Relaxed structures from a DFT study of interstitial Al in BAs (F-43m)

They can include metastable forms and reference structures, such as a clean host or a free molecule. Learned potentials proposed many of the starting structures, and made any amorphous part.

A periodic cell (AlAs27B27, charge +2, net moment 1 μB), relaxed in HSE06:
55
Lattice="-7.1767 0 7.1767 0 7.1767 7.1767 -7.1767 7.1767 0" pbc="T T T"
B -2.369 2.367 0.033
B -4.808 4.806 0.033
B -7.176 7.174 0.014
B -2.369 0.03 2.383
B -4.781 2.395 2.397
B -0.03 2.367 2.384
B -7.146 4.806 2.383
B -2.395 4.778 2.397
B -4.808 7.144 2.383
As -3.588 3.587 3.586
As -5.979 5.976 3.588
As -8.374 8.374 3.588
B -4.808 0.023 4.817
B -7.152 2.368 4.818
B -2.394 2.393 4.785
B -9.549 4.806 4.825
B -4.783 4.78 4.785
B -0.024 4.805 4.818
B -2.369 7.15 4.818
B -7.176 7.175 4.779
B -4.804 9.543 4.825
As -5.978 3.589 5.977
As -8.344 6.006 5.991
As -3.592 5.975 5.977
As -6.009 8.344 5.991
As -10.761 8.374 5.977
As -8.376 10.76 5.977
B -4.806 2.37 7.161
B -7.179 4.771 7.177
B -2.371 4.803 7.161
B -9.58 7.171 7.176
B -4.773 7.178 7.176
B -7.174 9.579 7.177
As -10.765 10.763 8.246
As -6 5.997 8.341
As -8.353 8.352 8.341
As -8.373 3.589 8.373
As -10.76 5.976 8.373
As -13.162 8.366 8.377
As -3.593 8.373 8.373
As -5.98 10.76 8.373
As -8.368 13.16 8.377
B -4.818 4.823 9.546
B -9.535 9.527 9.546
B -7.177 7.175 9.582
As -8.375 5.975 10.757
As -10.763 8.245 10.763
As -5.978 8.375 10.757
As -13.28 10.764 10.764
Al -10.765 10.763 10.76
As -8.25 10.763 10.764
As -10.766 13.281 10.763
As -8.368 8.367 13.165
As -13.161 13.159 13.164
As -10.765 10.763 13.273

A periodic cell (AlAs27B27, charge +1), relaxed in HSE06:
55
Lattice="-7.1767 0 7.1767 0 7.1767 7.1767 -7.1767 7.1767 0" pbc="T T T"
B -2.373 2.37 0.036
B -4.804 4.802 0.036
B -7.176 7.175 0.01
B -2.364 0.04 2.386
B -4.782 2.395 2.395
B -0.041 2.361 2.387
B -7.135 4.812 2.387
B -2.395 4.777 2.395
B -4.813 7.133 2.385
As -3.588 3.586 3.585
As -5.98 5.975 3.592
As -8.372 8.374 3.592
B -4.798 0.024 4.813
B -7.152 2.377 4.814
B -2.394 2.392 4.787
B -9.555 4.8 4.825
B -4.782 4.78 4.788
B -0.026 4.796 4.815
B -2.378 7.149 4.813
B -7.176 7.175 4.789
B -4.797 9.545 4.827
As -5.979 3.589 5.977
As -8.337 6.01 5.992
As -3.592 5.978 5.978
As -6.016 8.34 5.993
As -10.76 8.372 5.978
As -8.375 10.76 5.977
B -4.799 2.375 7.157
B -7.178 4.771 7.179
B -2.376 4.798 7.157
B -9.579 7.171 7.178
B -4.774 7.177 7.178
B -7.175 9.578 7.179
As -10.764 10.763 8.228
As -5.994 5.989 8.347
As -8.361 8.361 8.347
As -8.371 3.591 8.371
As -10.758 5.977 8.37
As -13.164 8.364 8.377
As -3.596 8.373 8.37
As -5.982 10.758 8.371
As -8.365 13.162 8.377
B -4.804 4.816 9.559
B -7.177 7.176 9.582
B -9.551 9.536 9.559
As -8.374 5.975 10.757
As -10.778 8.233 10.757
As -5.979 8.375 10.757
As -13.293 10.749 10.76
Al -10.768 10.764 10.76
As -8.238 10.779 10.761
As -10.751 13.293 10.757
As -8.372 8.371 13.16
As -13.157 13.155 13.16
As -10.764 10.763 13.273

A periodic cell (AlAs27B27, net moment 1 μB), relaxed in HSE06:
55
Lattice="-7.1767 0 7.1767 0 7.1767 7.1767 -7.1767 7.1767 0" pbc="T T T"
B -2.373 2.373 0.032
B -4.803 4.8 0.032
B -2.357 0.045 2.386
B -4.783 2.392 2.397
B -0.053 2.356 2.385
B -7.124 4.816 2.385
B -2.394 4.781 2.397
B -4.819 7.128 2.386
As -3.588 3.587 3.589
As -5.978 5.975 3.589
As -8.375 8.375 3.589
B -4.794 0.028 4.813
B -7.144 2.384 4.81
B -9.545 4.815 4.812
B -4.786 4.782 4.797
B -0.032 4.789 4.81
B -2.383 7.145 4.814
B -7.177 7.175 4.791
B -4.809 9.534 4.813
B -9.567 9.568 4.797
As -5.979 3.587 5.978
As -8.338 6.008 5.995
As -3.588 5.978 5.982
As -6.015 8.342 5.995
As -10.766 8.371 5.982
As -8.374 10.764 5.978
B -4.802 2.375 7.164
B -7.179 4.773 7.184
B -2.374 4.798 7.163
B -9.574 7.175 7.184
B -4.779 7.175 7.184
B 0 7.175 7.175
B -7.175 9.576 7.184
As -10.765 10.763 8.249
As -8.379 3.587 8.368
As -10.762 5.976 8.368
As -5.989 5.983 8.353
As -13.166 8.363 8.371
As -8.364 8.366 8.354
As -3.591 8.373 8.368
As -5.975 10.763 8.368
As -8.363 13.163 8.371
B -4.803 4.813 9.586
B -7.176 7.175 9.583
B -9.551 9.537 9.586
As -10.778 8.232 10.747
As -10.752 13.295 10.747
As -8.38 5.972 10.754
As -5.973 8.377 10.754
As -13.296 10.74 10.752
Al -10.766 10.763 10.766
As -8.235 10.786 10.752
As -8.375 8.372 13.146
As -13.155 13.154 13.147
As -10.765 10.763 13.256

A periodic cell (AlAs27B27, charge -1, net moment 2 μB), relaxed in HSE06:
55
Lattice="-7.1767 0 7.1767 0 7.1767 7.1767 -7.1767 7.1767 0" pbc="T T T"
B -2.372 2.374 0.031
B -4.804 4.799 0.031
B -2.357 0.044 2.392
B -4.78 2.393 2.398
B -0.052 2.359 2.386
B -7.125 4.814 2.386
B -2.396 4.78 2.398
B -4.819 7.129 2.393
As -3.588 3.587 3.589
As -5.975 5.977 3.588
As -8.378 8.373 3.589
B -4.788 0.021 4.806
B -7.143 2.388 4.814
B -9.536 4.796 4.815
B -4.784 4.783 4.797
B -0.034 4.785 4.814
B -7.177 7.175 4.788
B -2.388 7.152 4.806
B -9.569 9.567 4.796
B -4.817 9.553 4.815
As -5.981 3.586 5.979
As -8.34 6.005 5.992
As -3.585 5.981 5.979
As -6.013 8.345 5.992
As -10.768 8.369 5.979
As -8.372 10.764 5.979
B -4.803 2.376 7.161
B -7.177 4.777 7.187
B -2.374 4.797 7.161
B -9.576 7.174 7.185
B -4.777 7.176 7.186
B -7.176 9.572 7.187
As -10.765 10.763 8.245
As -8.377 3.587 8.37
As -10.767 5.978 8.368
As -5.984 5.981 8.363
As -13.168 8.363 8.368
As -8.37 8.369 8.363
As -3.586 8.372 8.368
As -5.976 10.763 8.37
As -8.362 13.163 8.368
B -4.809 4.785 9.579
B -7.177 7.175 9.588
B -9.544 9.566 9.58
As -10.795 8.235 10.748
As -13.308 10.743 10.743
As -8.223 10.783 10.743
As -10.734 13.291 10.748
As -8.378 5.975 10.757
As -5.975 8.375 10.757
Al -10.766 10.763 10.766
As -8.372 8.376 13.145
As -13.157 13.15 13.145
As -10.765 10.763 13.267
B -7.176 7.175 14.347

A periodic cell (AlAs27B27, charge +3), relaxed in DD-RSH-CAM:
55
Lattice="-7.1767 0 7.1767 0 7.1767 7.1767 -7.1767 7.1767 0" pbc="T T T"
B -2.359 2.358 0.035
B -4.817 4.815 0.035
B -7.176 7.174 0.028
B -2.372 0.022 2.377
B -4.78 2.396 2.401
B -0.021 2.369 2.377
B -7.154 4.804 2.376
B -2.396 4.777 2.401
B -4.805 7.151 2.377
As -3.588 3.587 3.583
As -5.976 5.973 3.591
As -8.378 8.377 3.59
B -4.823 0.028 4.829
B -7.15 2.353 4.828
B -2.397 2.397 4.78
B -9.541 4.807 4.816
B -4.78 4.776 4.781
B -0.027 4.82 4.829
B -2.353 7.145 4.829
B -7.176 7.175 4.767
B -4.808 9.539 4.816
As -5.976 3.592 5.974
As -8.353 5.999 5.989
As -3.596 5.972 5.974
As -10.757 8.378 5.974
As -5.999 8.351 5.99
As -8.378 10.757 5.974
B -4.811 2.364 7.16
B -7.182 4.767 7.173
B -2.365 4.809 7.16
B -9.585 7.169 7.173
B -4.769 7.18 7.173
B -7.171 9.582 7.173
As -10.764 10.762 8.246
As -6.011 6.009 8.333
As -8.344 8.341 8.334
As -8.374 3.593 8.377
As -10.757 5.976 8.377
As -13.158 8.369 8.378
As -3.596 8.375 8.376
As -5.979 10.756 8.376
As -8.372 13.157 8.379
B -4.83 4.828 9.531
B -9.525 9.523 9.532
B -7.177 7.175 9.585
As -8.375 5.974 10.754
As -10.744 8.24 10.768
As -5.978 8.376 10.754
As -8.246 10.743 10.767
As -13.284 10.786 10.767
Al -10.766 10.765 10.767
As -10.787 13.287 10.768
As -8.361 8.358 13.176
As -13.168 13.167 13.175
As -10.765 10.762 13.291

A periodic cell (AlAs27B27, charge +2, net moment 1 μB), relaxed in DD-RSH-CAM:
55
Lattice="-7.1767 0 7.1767 0 7.1767 7.1767 -7.1767 7.1767 0" pbc="T T T"
B -2.369 2.367 0.033
B -4.808 4.806 0.033
B -7.176 7.175 0.015
B -2.369 0.029 2.384
B -4.781 2.395 2.397
B -0.029 2.367 2.384
B -7.147 4.806 2.384
B -2.395 4.777 2.397
B -4.808 7.144 2.384
As -3.588 3.587 3.585
As -5.979 5.975 3.588
As -8.374 8.374 3.588
B -4.808 0.023 4.818
B -7.153 2.368 4.819
B -2.394 2.393 4.785
B -9.548 4.807 4.826
B -4.783 4.78 4.785
B -0.024 4.805 4.819
B -2.368 7.15 4.819
B -7.176 7.175 4.779
B -4.805 9.542 4.826
As -5.977 3.589 5.976
As -8.343 6.006 5.991
As -3.592 5.975 5.976
As -6.01 8.343 5.991
As -10.761 8.375 5.977
As -8.376 10.76 5.976
B -4.806 2.37 7.162
B -7.18 4.77 7.177
B -2.371 4.803 7.162
B -9.581 7.171 7.176
B -4.772 7.179 7.176
B -7.174 9.58 7.177
As -10.765 10.763 8.245
As -6.001 5.998 8.34
As -8.352 8.351 8.34
As -8.373 3.59 8.373
As -10.76 5.976 8.373
As -13.162 8.366 8.378
As -3.593 8.373 8.373
As -5.98 10.76 8.373
As -8.368 13.16 8.377
B -4.819 4.823 9.546
B -9.534 9.527 9.546
B -7.177 7.175 9.583
As -8.375 5.975 10.756
As -10.763 8.245 10.763
As -5.978 8.375 10.756
As -13.28 10.764 10.764
Al -10.765 10.763 10.761
As -8.25 10.762 10.764
As -10.767 13.281 10.763
As -8.368 8.367 13.165
As -13.161 13.159 13.165
As -10.765 10.763 13.272

A periodic cell (AlAs27B27, charge +1), relaxed in DD-RSH-CAM:
55
Lattice="-7.1767 0 7.1767 0 7.1767 7.1767 -7.1767 7.1767 0" pbc="T T T"
B -2.374 2.372 0.032
B -4.803 4.8 0.032
B -7.177 7.175 0.009
B -2.364 0.037 2.389
B -4.782 2.395 2.394
B -0.038 2.361 2.389
B -7.139 4.812 2.39
B -2.395 4.778 2.394
B -4.812 7.136 2.389
As -3.588 3.586 3.584
As -5.982 5.977 3.589
As -8.371 8.373 3.589
B -4.796 0.022 4.811
B -7.152 2.38 4.813
B -9.552 4.805 4.829
B -4.783 4.783 4.787
B -0.024 4.794 4.813
B -7.177 7.175 4.789
B -2.38 7.151 4.812
B -4.801 9.543 4.831
B -9.57 9.567 4.788
As -5.979 3.589 5.978
As -8.333 6.012 5.993
As -3.591 5.978 5.979
As -6.02 8.337 5.992
As -10.763 8.371 5.979
As -8.374 10.762 5.978
B -4.799 2.376 7.16
B -7.178 4.771 7.181
B -2.377 4.796 7.16
B -9.579 7.172 7.179
B -4.774 7.179 7.179
B -7.175 9.578 7.181
As -10.765 10.763 8.237
As -5.993 5.989 8.346
As -8.36 8.36 8.346
As -8.371 3.588 8.371
As -10.761 5.977 8.369
As -13.164 8.363 8.377
As -3.592 8.372 8.369
As -5.982 10.762 8.371
As -8.365 13.163 8.376
B -4.806 4.816 9.559
B -7.176 7.175 9.582
B -9.548 9.534 9.559
As -8.374 5.975 10.758
As -10.779 8.242 10.757
As -5.979 8.375 10.757
As -13.287 10.745 10.762
Al -10.767 10.763 10.759
As -8.245 10.781 10.762
As -10.75 13.285 10.757
As -8.373 8.372 13.157
As -13.157 13.155 13.157
As -10.764 10.763 13.262

A periodic cell (AlAs27B27, net moment 1 μB), relaxed in DD-RSH-CAM:
55
Lattice="-7.1767 0 7.1767 0 7.1767 7.1767 -7.1767 7.1767 0" pbc="T T T"
B -2.373 2.373 0.033
B -4.804 4.8 0.033
B -7.177 7.175 0.001
B -2.358 0.04 2.387
B -4.783 2.391 2.397
B -0.049 2.359 2.385
B -7.128 4.814 2.385
B -2.394 4.782 2.397
B -4.818 7.132 2.387
As -3.588 3.587 3.588
As -5.979 5.976 3.587
As -8.374 8.374 3.587
B -4.796 0.025 4.814
B -7.147 2.382 4.81
B -9.544 4.816 4.817
B -4.786 4.782 4.795
B -0.029 4.791 4.81
B -2.381 7.148 4.815
B -7.177 7.175 4.791
B -4.809 9.533 4.818
B -9.567 9.568 4.795
As -5.977 3.587 5.976
As -8.337 6.009 5.996
As -3.587 5.978 5.981
As -6.016 8.341 5.996
As -10.766 8.371 5.981
As -8.376 10.763 5.976
B -4.803 2.374 7.164
B -7.179 4.771 7.183
B -2.374 4.798 7.164
B -9.575 7.175 7.182
B -4.778 7.175 7.182
B -7.175 9.578 7.182
As -10.765 10.763 8.248
As -5.99 5.985 8.348
As -8.363 8.365 8.348
As -8.379 3.587 8.368
As -10.762 5.978 8.367
As -13.165 8.364 8.372
As -3.591 8.371 8.368
As -5.975 10.762 8.368
As -8.365 13.162 8.371
B -4.807 4.816 9.581
B -7.176 7.175 9.582
B -9.546 9.534 9.581
As -10.775 8.238 10.75
As -10.754 13.288 10.75
As -8.38 5.973 10.754
As -5.973 8.377 10.754
As -13.288 10.741 10.755
Al -10.766 10.763 10.769
As -8.242 10.784 10.755
As -8.376 8.372 13.149
As -13.154 13.155 13.149
As -10.765 10.763 13.257

A periodic cell (AlAs27B27, charge -1), relaxed in DD-RSH-CAM:
55
Lattice="-7.1767 0 7.1767 0 7.1767 7.1767 -7.1767 7.1767 0" pbc="T T T"
B -2.371 2.373 0.032
B -4.805 4.8 0.032
B -2.359 0.041 2.393
B -4.78 2.393 2.399
B -0.049 2.361 2.387
B -7.127 4.812 2.387
B -2.396 4.78 2.399
B -4.817 7.132 2.393
As -3.588 3.587 3.589
As -5.975 5.977 3.587
As -8.378 8.373 3.587
B -4.79 0.02 4.808
B -7.144 2.386 4.816
B -9.535 4.796 4.818
B -4.785 4.783 4.797
B -0.032 4.787 4.816
B -7.177 7.175 4.787
B -2.386 7.153 4.808
B -9.569 9.567 4.796
B -4.817 9.553 4.819
As -5.981 3.586 5.978
As -8.34 6.007 5.992
As -3.586 5.98 5.977
As -6.013 8.343 5.992
As -10.768 8.37 5.977
As -8.372 10.764 5.978
B -4.803 2.376 7.161
B -7.177 4.777 7.186
B -2.373 4.797 7.161
B -9.578 7.174 7.185
B -4.775 7.176 7.185
B 0 7.175 7.174
B -7.176 9.572 7.186
As -10.765 10.763 8.246
As -8.376 3.588 8.369
As -10.766 5.977 8.368
As -5.986 5.983 8.359
As -13.167 8.364 8.368
As -8.368 8.367 8.359
As -3.587 8.373 8.368
As -5.977 10.762 8.369
As -8.362 13.162 8.369
B -4.811 4.788 9.575
B -7.177 7.175 9.588
B -9.542 9.562 9.576
As -10.792 8.24 10.749
As -13.303 10.747 10.744
As -8.228 10.779 10.744
As -10.738 13.286 10.749
As -8.378 5.974 10.756
As -5.975 8.376 10.756
Al -10.766 10.763 10.768
As -8.371 8.376 13.147
As -13.158 13.151 13.147
As -10.765 10.763 13.267
